Relaxed structures: CdZn3Se2Te2

Films of CdZn3Se2Te2 with (010) faces were cut to different thicknesses. Each has the bulk's composition, and bare surfaces. Indices refer to the conventional cell of the ordered crystal (Cm). The in-plane lattice was held at the bulk's, and all atoms relaxed.

CdZn3Se2Te2 (Cm), relaxed in PBEsol:
{"group": "Cm", "cell": {"a": 15.601, "b": 4.207, "c": 7.304, "beta": 117.74}, "sites": [["Cd", "2a", 0.493, 0.5, 0.3255], ["Se", "2a", 0.4301, 0, 0.0819], ["Se", "2a", 0.4387, 0.5, 0.6201], ["Te", "2a", 0.1861, 0.5, 0.0223], ["Te", "2a", 0.1941, 0, 0.5244], ["Zn", "2a", 0.2533, 0, 0.9197], ["Zn", "2a", 0.2616, 0.5, 0.4272], ["Zn", "2a", 0.4932, 0, 0.829]]}

CdZn3Se2Te2 (Cm), relaxed in r2SCAN:
{"group": "Cm", "cell": {"a": 15.719, "b": 4.239, "c": 7.363, "beta": 117.75}, "sites": [["Cd", "2a", 0.4928, 0.5, 0.3253], ["Se", "2a", 0.43, 0, 0.0813], ["Se", "2a", 0.4385, 0.5, 0.6202], ["Te", "2a", 0.1863, 0.5, 0.0224], ["Te", "2a", 0.1942, 0, 0.5247], ["Zn", "2a", 0.2535, 0, 0.9196], ["Zn", "2a", 0.2615, 0.5, 0.4274], ["Zn", "2a", 0.4932, 0, 0.8291]]}

CdZn3Se2Te2 (Cm), relaxed in r2SCAN+D3(BJ):
{"group": "Cm", "cell": {"a": 15.631, "b": 4.212, "c": 7.32, "beta": 117.74}, "sites": [["Cd", "2a", 0.4927, 0.5, 0.3255], ["Se", "2a", 0.4299, 0, 0.0811], ["Se", "2a", 0.4386, 0.5, 0.6206], ["Te", "2a", 0.1862, 0.5, 0.0224], ["Te", "2a", 0.194, 0, 0.5244], ["Zn", "2a", 0.2534, 0, 0.9195], ["Zn", "2a", 0.2617, 0.5, 0.4274], ["Zn", "2a", 0.4934, 0, 0.8292]]}

The (010) surface of CdZn3Se2Te2 (Cm), 4.2 Å film, relaxed in HSE06:
16
Lattice="13.9667 0.0007 0 -0.022 7.3981 0 0 0 15.1034" pbc="T T F"
Te 9.569 1.201 5.967
Se 5.83 6.119 6.446
Se 12.962 6.301 6.379
Te 2.498 1.184 6.464
Zn 10.661 6.517 7.038
Cd 7.074 0.913 7.105
Zn 0.036 0.892 7.256
Zn 3.658 6.467 7.405
Zn 10.652 2.768 7.699
Zn 7.008 4.592 7.847
Cd 0.08 4.612 7.998
Zn 3.689 2.818 8.065
Te 9.471 4.884 8.64
Se 12.824 2.42 8.657
Se 5.989 2.601 8.724
Te 2.574 4.9 9.137

The (010) surface of CdZn3Se2Te2 (Cm), 4.2 Å film, relaxed in PBEsol:
16
Lattice="13.8088 -0.0008 0 -0.0226 7.3039 0 0 0 15.1034" pbc="T T F"
Te 9.461 1.176 5.968
Se 5.762 6.046 6.432
Se 12.81 6.233 6.359
Te 2.469 1.157 6.465
Cd 6.996 0.914 7.13
Zn 10.538 6.424 7.051
Zn 0.035 0.889 7.272
Zn 3.621 6.373 7.415
Zn 10.537 2.72 7.688
Zn 6.928 4.54 7.831
Cd 0.08 4.567 7.973
Zn 3.645 2.773 8.052
Te 9.362 4.808 8.639
Se 12.678 2.393 8.672
Se 5.917 2.582 8.744
Te 2.546 4.829 9.135

The (010) surface of CdZn3Se2Te2 (Cm), 4.2 Å film, relaxed in r2SCAN:
16
Lattice="13.9122 -0.0014 0 -0.023 7.3635 0 0 0 15.1034" pbc="T T F"
Te 9.537 1.197 5.959
Se 5.799 6.081 6.45
Se 12.906 6.276 6.371
Te 2.488 1.178 6.481
Zn 10.62 6.489 7.034
Cd 7.05 0.909 7.114
Zn 0.033 0.885 7.261
Zn 3.646 6.434 7.415
Zn 10.614 2.752 7.688
Zn 6.978 4.566 7.842
Cd 0.082 4.592 7.989
Zn 3.675 2.808 8.07
Te 9.432 4.859 8.622
Se 12.766 2.398 8.654
Se 5.961 2.595 8.733
Te 2.57 4.879 9.145

The (010) surface of CdZn3Se2Te2 (Cm), 4.2 Å film, relaxed in r2SCAN+D3(BJ):
16
Lattice="13.8337 -0.004 0 -0.0243 7.3214 0 0 0 15.1034" pbc="T T F"
Te 9.484 1.207 5.945
Se 12.836 6.222 6.348
Se 5.765 6.025 6.43
Te 2.478 1.19 6.463
Zn 10.557 6.456 7.023
Cd 7.006 0.896 7.11
Zn 0.032 0.874 7.253
Zn 3.621 6.401 7.405
Zn 10.55 2.739 7.698
Zn 6.937 4.533 7.85
Cd 0.077 4.559 7.994
Zn 3.653 2.797 8.08
Te 9.382 4.848 8.64
Se 12.694 2.362 8.673
Se 5.932 2.563 8.755
Te 2.555 4.87 9.159

The (010) surface of CdZn3Se2Te2 (Cm), 6.3 Å film, relaxed in HSE06:
24
Lattice="13.9667 0.0007 0 -0.022 7.3981 0 0 0 17.2068" pbc="T T F"
Te 9.698 1.472 6.228
Te 2.552 1.305 6.298
Se 12.966 6.145 6.353
Se 5.995 5.995 6.455
Cd 7.097 0.906 6.871
Zn 3.707 6.498 6.904
Zn 10.69 6.602 6.904
Zn 0.1 0.791 6.965
Zn 3.425 2.322 8.603
Se 12.995 2.306 8.603
Zn 10.444 2.403 8.603
Se 5.936 2.55 8.603
Te 2.568 4.865 8.603
Cd 13.689 4.937 8.603
Zn 6.677 4.996 8.603
Te 9.485 4.979 8.603
Zn 0.1 0.791 10.242
Cd 7.097 0.906 10.336
Zn 3.707 6.498 10.302
Zn 10.69 6.602 10.302
Se 5.995 5.995 10.752
Te 2.552 1.305 10.909
Se 12.966 6.145 10.854
Te 9.698 1.472 10.978

The (010) surface of CdZn3Se2Te2 (Cm), 6.3 Å film, relaxed in PBEsol:
24
Lattice="13.8088 -0.0008 0 -0.0226 7.3039 0 0 0 17.2068" pbc="T T F"
Te 9.594 1.465 6.245
Te 2.52 1.285 6.319
Se 12.809 6.066 6.359
Se 5.93 5.904 6.464
Cd 7.025 0.885 6.927
Zn 0.101 0.771 7.018
Zn 3.674 6.421 6.96
Zn 10.564 6.53 6.96
Zn 3.385 2.262 8.603
Se 12.841 2.298 8.603
Zn 10.328 2.351 8.603
Se 5.855 2.541 8.603
Te 2.536 4.777 8.603
Te 9.365 4.894 8.603
Cd 13.534 4.905 8.603
Zn 6.611 4.953 8.603
Zn 0.101 0.771 10.188
Zn 3.674 6.421 10.247
Zn 10.564 6.53 10.247
Cd 7.025 0.885 10.28
Se 5.93 5.904 10.742
Se 12.809 6.066 10.847
Te 2.52 1.285 10.888
Te 9.594 1.465 10.962

The (010) surface of CdZn3Se2Te2 (Cm), 6.3 Å film, relaxed in r2SCAN:
24
Lattice="13.9122 -0.0014 0 -0.023 7.3635 0 0 0 17.2068" pbc="T T F"
Te 9.669 1.473 6.233
Te 2.541 1.287 6.309
Se 12.904 6.123 6.353
Se 5.966 5.957 6.464
Cd 7.073 0.898 6.896
Zn 3.698 6.467 6.937
Zn 10.648 6.583 6.933
Zn 0.104 0.778 6.993
Zn 3.411 2.298 8.603
Se 12.942 2.294 8.603
Zn 10.407 2.384 8.603
Se 5.901 2.554 8.603
Te 2.554 4.828 8.603
Cd 13.627 4.923 8.603
Zn 6.654 4.978 8.603
Te 9.445 4.952 8.603
Zn 0.104 0.778 10.214
Cd 7.073 0.898 10.311
Zn 3.698 6.467 10.27
Zn 10.648 6.583 10.274
Se 5.966 5.957 10.742
Te 2.541 1.287 10.897
Se 12.904 6.123 10.854
Te 9.669 1.473 10.973

The (010) surface of CdZn3Se2Te2 (Cm), 6.3 Å film, relaxed in r2SCAN+D3(BJ):
24
Lattice="13.8337 -0.004 0 -0.0243 7.3214 0 0 0 17.2068" pbc="T T F"
Te 9.618 1.483 6.227
Te 2.532 1.294 6.303
Se 12.832 6.069 6.343
Se 5.937 5.905 6.458
Cd 7.033 0.889 6.892
Zn 3.676 6.43 6.932
Zn 10.584 6.55 6.926
Zn 0.104 0.768 6.987
Zn 3.386 2.284 8.603
Se 12.868 2.268 8.603
Zn 10.342 2.372 8.603
Se 5.868 2.533 8.603
Te 2.533 4.806 8.603
Zn 6.617 4.946 8.603
Te 9.389 4.932 8.603
Cd 13.536 4.89 8.603
Zn 0.104 0.768 10.22
Cd 7.033 0.889 10.315
Zn 3.676 6.43 10.275
Zn 10.584 6.55 10.281
Se 5.937 5.905 10.749
Te 2.532 1.294 10.904
Se 12.832 6.069 10.864
Te 9.618 1.483 10.98

The (010) surface of CdZn3Se2Te2 (Cm), 8.4 Å film, relaxed in HSE06:
32
Lattice="13.9667 0.0007 0 -0.022 7.3981 0 0 0 19.3103" pbc="T T F"
Te 9.705 1.39 6.068
Te 2.561 1.298 6.295
Se 12.997 6.206 6.328
Se 5.996 6.031 6.491
Zn 10.713 6.589 6.922
Cd 7.165 0.9 6.97
Zn 0.134 0.814 7.065
Zn 3.739 6.548 7.051
Zn 10.5 2.415 8.354
Zn 3.461 2.401 8.509
Zn 6.751 4.936 8.531
Cd 13.749 4.931 8.484
Se 13.002 2.345 8.628
Se 5.953 2.551 8.613
Te 9.512 4.921 8.553
Te 2.602 4.914 8.731
Te 9.597 1.215 10.579
Se 6.008 6.044 10.683
Se 12.925 6.251 10.697
Te 2.54 1.221 10.757
Cd 6.776 1.232 10.827
Zn 13.746 1.238 10.779
Zn 10.434 6.1 10.801
Zn 3.506 6.114 10.956
Zn 7.107 4.513 12.246
Zn 10.733 2.849 12.259
Cd 0.171 4.599 12.34
Zn 3.74 2.889 12.388
Se 12.991 2.332 12.819
Se 6.024 2.507 12.982
Te 9.533 4.998 13.015
Te 2.71 5.089 13.243

The (010) surface of CdZn3Se2Te2 (Cm), 8.4 Å film, relaxed in PBEsol:
32
Lattice="13.8088 -0.0008 0 -0.0226 7.3039 0 0 0 19.3103" pbc="T T F"
Te 9.601 1.379 6.094
Te 2.529 1.281 6.329
Se 12.841 6.121 6.347
Se 5.934 5.945 6.522
Cd 7.099 0.883 7.04
Zn 10.588 6.514 6.98
Zn 0.135 0.788 7.116
Zn 3.708 6.475 7.114
Zn 10.382 2.367 8.37
Zn 3.414 2.352 8.53
Cd 13.591 4.886 8.505
Se 12.851 2.323 8.637
Se 5.872 2.538 8.627
Te 9.397 4.842 8.568
Zn 6.683 4.889 8.559
Te 2.572 4.839 8.75
Te 9.487 1.186 10.561
Te 2.504 1.191 10.742
Se 5.935 5.975 10.673
Se 12.765 6.19 10.683
Cd 6.698 1.235 10.806
Zn 13.598 1.237 10.752
Zn 10.307 6.003 10.78
Zn 3.466 6.019 10.94
Zn 10.623 2.823 12.197
Zn 7.028 4.44 12.194
Zn 3.695 2.862 12.33
Cd 0.183 4.536 12.27
Se 12.849 2.293 12.788
Se 5.948 2.469 12.963
Te 9.422 4.932 12.981
Te 2.685 5.032 13.216

The (010) surface of CdZn3Se2Te2 (Cm), 8.4 Å film, relaxed in r2SCAN:
32
Lattice="13.9122 -0.0014 0 -0.023 7.3635 0 0 0 19.3103" pbc="T T F"
Te 9.678 1.388 6.072
Te 2.55 1.288 6.32
Se 12.938 6.181 6.329
Se 5.967 5.996 6.515
Zn 10.672 6.565 6.942
Cd 7.149 0.892 7.003
Zn 0.136 0.799 7.088
Zn 3.73 6.523 7.089
Zn 10.462 2.393 8.359
Zn 3.442 2.383 8.527
Zn 6.729 4.917 8.546
Te 9.474 4.891 8.547
Cd 13.685 4.914 8.49
Se 12.949 2.328 8.628
Se 5.918 2.553 8.617
Te 2.589 4.886 8.741
Te 9.556 1.203 10.569
Se 5.981 6.01 10.682
Se 12.862 6.234 10.693
Te 2.53 1.21 10.763
Cd 6.74 1.233 10.82
Zn 13.697 1.235 10.764
Zn 10.387 6.064 10.783
Zn 3.494 6.075 10.951
Zn 10.698 2.841 12.221
Zn 7.081 4.48 12.222
Cd 0.182 4.575 12.307
Zn 3.728 2.884 12.368
Se 12.935 2.313 12.795
Se 5.994 2.5 12.981
Te 9.495 4.969 12.99
Te 2.71 5.07 13.238

The (010) surface of CdZn3Se2Te2 (Cm), 8.4 Å film, relaxed in r2SCAN+D3(BJ):
32
Lattice="13.8337 -0.004 0 -0.0243 7.3214 0 0 0 19.3103" pbc="T T F"
Te 9.626 1.394 6.068
Te 2.54 1.294 6.315
Se 12.866 6.13 6.32
Se 5.937 5.946 6.511
Zn 10.609 6.531 6.943
Cd 7.111 0.883 7.011
Zn 0.137 0.789 7.089
Zn 3.709 6.489 7.092
Zn 10.399 2.379 8.36
Zn 3.418 2.371 8.528
Zn 6.692 4.886 8.548
Cd 13.6 4.879 8.487
Se 12.875 2.304 8.633
Se 5.883 2.533 8.627
Te 9.419 4.866 8.553
Te 2.57 4.864 8.748
Te 9.499 1.201 10.563
Se 5.946 5.967 10.677
Se 12.788 6.191 10.683
Te 2.514 1.208 10.757
Cd 6.695 1.221 10.823
Zn 13.622 1.223 10.762
Zn 10.323 6.03 10.782
Zn 3.47 6.042 10.951
Zn 10.638 2.826 12.218
Zn 7.042 4.448 12.222
Cd 0.182 4.545 12.299
Zn 3.704 2.872 12.367
Se 12.866 2.283 12.799
Se 5.961 2.471 12.99
Te 9.445 4.952 12.995
Te 2.697 5.057 13.242

The (010) surface of CdZn3Se2Te2 (Cm), 10.5 Å film, relaxed in HSE06:
40
Lattice="13.9667 0.0007 0 -0.022 7.3981 0 0 0 21.4137" pbc="T T F"
Te 9.754 1.431 6.141
Te 2.56 1.303 6.247
Se 13.011 6.182 6.343
Se 6.045 6.042 6.495
Cd 7.197 0.916 6.948
Zn 3.764 6.554 6.938
Zn 10.736 6.596 6.924
Zn 0.147 0.797 7.051
Zn 3.47 2.383 8.477
Zn 10.52 2.425 8.461
Te 9.515 4.93 8.537
Cd 13.76 4.92 8.522
Se 13.023 2.332 8.636
Se 5.956 2.583 8.556
Te 2.612 4.888 8.561
Zn 6.768 4.967 8.573
Te 2.556 1.196 10.707
Zn 13.802 1.176 10.707
Cd 6.784 1.261 10.707
Te 9.614 1.279 10.707
Zn 3.53 6.113 10.707
Se 6.022 6.069 10.707
Zn 10.436 6.161 10.707
Se 12.919 6.224 10.707
Se 13.023 2.332 12.778
Zn 6.768 4.967 12.841
Zn 3.47 2.383 12.937
Se 5.956 2.583 12.858
Te 2.612 4.888 12.853
Te 9.515 4.93 12.876
Cd 13.76 4.92 12.892
Zn 10.52 2.425 12.953
Zn 0.147 0.797 14.362
Cd 7.197 0.916 14.466
Zn 3.764 6.554 14.476
Zn 10.736 6.596 14.49
Se 6.045 6.042 14.918
Se 13.011 6.182 15.071
Te 2.56 1.303 15.166
Te 9.754 1.431 15.273

The (010) surface of CdZn3Se2Te2 (Cm), 10.5 Å film, relaxed in PBEsol:
40
Lattice="13.8088 -0.0008 0 -0.0226 7.3039 0 0 0 21.4137" pbc="T T F"
Te 9.652 1.422 6.186
Te 2.525 1.287 6.295
Se 12.855 6.096 6.374
Se 5.984 5.956 6.536
Cd 7.13 0.898 7.036
Zn 3.734 6.484 7.013
Zn 10.612 6.521 6.998
Zn 0.146 0.771 7.122
Zn 3.424 2.335 8.508
Zn 10.404 2.381 8.491
Cd 13.605 4.871 8.55
Se 5.876 2.568 8.585
Te 2.583 4.814 8.589
Zn 6.7 4.915 8.604
Te 9.401 4.854 8.568
Se 12.874 2.307 8.666
Te 2.522 1.172 10.707
Cd 6.703 1.247 10.707
Zn 13.651 1.162 10.707
Te 9.503 1.262 10.707
Zn 3.488 6.03 10.707
Se 5.95 5.99 10.707
Zn 10.305 6.081 10.707
Se 12.759 6.153 10.707
Se 12.874 2.307 12.747
Se 5.876 2.568 12.829
Te 2.583 4.814 12.825
Zn 6.7 4.915 12.809
Te 9.401 4.854 12.846
Zn 3.424 2.335 12.906
Zn 10.404 2.381 12.923
Cd 13.605 4.871 12.864
Zn 0.146 0.771 14.292
Cd 7.13 0.898 14.378
Zn 3.734 6.484 14.401
Zn 10.612 6.521 14.416
Se 5.984 5.956 14.878
Se 12.855 6.096 15.04
Te 2.525 1.287 15.118
Te 9.652 1.422 15.228

The (010) surface of CdZn3Se2Te2 (Cm), 10.5 Å film, relaxed in r2SCAN:
40
Lattice="13.9122 -0.0014 0 -0.023 7.3635 0 0 0 21.4137" pbc="T T F"
Te 9.73 1.429 6.156
Te 2.546 1.291 6.271
Se 12.951 6.155 6.352
Se 6.017 6.009 6.52
Cd 7.181 0.909 6.986
Zn 3.755 6.531 6.978
Zn 10.697 6.574 6.958
Zn 0.148 0.781 7.084
Zn 3.452 2.366 8.489
Zn 10.482 2.407 8.473
Te 9.477 4.904 8.547
Cd 13.699 4.898 8.533
Se 12.971 2.312 8.65
Se 5.922 2.585 8.564
Te 2.601 4.859 8.571
Zn 6.746 4.947 8.586
Te 2.548 1.184 10.707
Zn 13.756 1.167 10.707
Cd 6.746 1.256 10.707
Te 9.574 1.274 10.707
Se 5.994 6.032 10.707
Zn 3.516 6.077 10.707
Zn 10.387 6.134 10.707
Se 12.855 6.203 10.707
Se 12.971 2.312 12.764
Te 2.601 4.859 12.842
Zn 6.746 4.947 12.828
Zn 3.452 2.366 12.925
Zn 10.482 2.407 12.94
Se 5.922 2.585 12.85
Te 9.477 4.904 12.867
Cd 13.699 4.898 12.881
Zn 0.148 0.781 14.33
Cd 7.181 0.909 14.428
Zn 3.755 6.531 14.435
Zn 10.697 6.574 14.456
Se 6.017 6.009 14.894
Te 2.546 1.291 15.143
Se 12.951 6.155 15.061
Te 9.73 1.429 15.257

The (010) surface of CdZn3Se2Te2 (Cm), 10.5 Å film, relaxed in r2SCAN+D3(BJ):
40
Lattice="13.8337 -0.004 0 -0.0243 7.3214 0 0 0 21.4137" pbc="T T F"
Te 9.681 1.436 6.159
Te 2.535 1.296 6.272
Se 12.879 6.102 6.352
Se 5.988 5.96 6.522
Cd 7.143 0.901 6.997
Zn 3.735 6.495 6.985
Zn 10.634 6.538 6.964
Zn 0.148 0.771 7.09
Zn 3.428 2.352 8.497
Zn 10.421 2.393 8.482
Cd 13.614 4.864 8.541
Se 5.887 2.567 8.573
Te 2.582 4.835 8.581
Zn 6.709 4.917 8.594
Te 9.421 4.878 8.557
Se 12.898 2.289 8.658
Te 2.533 1.18 10.707
Cd 6.703 1.244 10.707
Zn 13.681 1.154 10.707
Te 9.516 1.271 10.707
Zn 3.495 6.044 10.707
Se 5.96 5.992 10.707
Zn 10.323 6.102 10.707
Se 12.78 6.161 10.707
Se 12.898 2.289 12.755
Se 5.887 2.567 12.841
Te 2.582 4.835 12.833
Zn 6.709 4.917 12.819
Zn 3.428 2.352 12.917
Zn 10.421 2.393 12.932
Te 9.421 4.878 12.857
Cd 13.614 4.864 12.873
Zn 0.148 0.771 14.324
Cd 7.143 0.901 14.416
Zn 3.735 6.495 14.429
Zn 10.634 6.538 14.45
Se 5.988 5.96 14.892
Te 2.535 1.296 15.141
Se 12.879 6.102 15.062
Te 9.681 1.436 15.254
